Orthorhombic CaFeOS from first principles

This crystal was built from CaCoOS (Cmcm; itself made from BaCoSO by substitution) by replacing Co by Fe.

PBE: plane-wave DFT (Quantum ESPRESSO), gave the structure
MACE-MPA-0: machine-learned potential, relaxed for itself
AM05: plane-wave DFT (VASP), at the PBE geometry

Computing times, on virtual CPUs of a shared server
Method | k-points | One run
PBE (Quantum ESPRESSO) | 11×11×7 | 3.6 min on 16 CPUs
AM05 (VASP) | 11×11×7 | not given
MACE-MPA-0 | n/a | under 1 s on 1 CPU
One run is the wall time to compute the 8-atom cell from scratch, at fixed geometry with those k-points, plus any analysis of its bands, orbitals and charges, which differs between methods.

A machine-learned potential finds that this structure, once disturbed, distorts and gains at least 84 meV per atom. The density of states is a broadened average over interpolated bands, and can be 20% or more from the value at the Fermi level itself. The formation energy's elemental references include the S8 molecule. The spins were started parallel, and another order may lie lower.

The crystal is orthorhombic (Cmcm). Its primitive cell in POSCAR format:
CaFeOS
1.0
1.8514 -6.0394 0
1.8514 6.0394 0
0 0 5.7817
O S Ca Fe
2 2 2 2
Direct
0 0 0.5
0 0 0
0.285 0.715 0.25
0.715 0.285 0.75
0.6051 0.3949 0.25
0.3949 0.6051 0.75
0.8928 0.1072 0.25
0.1072 0.8928 0.75

Property | Method and value
Formation energy (eV/atom) | PBE gives −1.473
Spin moment per atom (μB) | PBE gives 1.00, AM05 gives 0.99
Volume per atom (Å³) | PBE gives 16.16, MACE-MPA-0 gives 16.92
Density of states at E_F (states/eV per atom) | PBE gives 0.60, AM05 gives 0.66

It has no band gap in PBE, and the states at the Fermi level are mainly Fe d.

At 0 K, MACE-MPA-0 finds it unstable, with imaginary vibration at the zone centre (down to 102i cm⁻¹).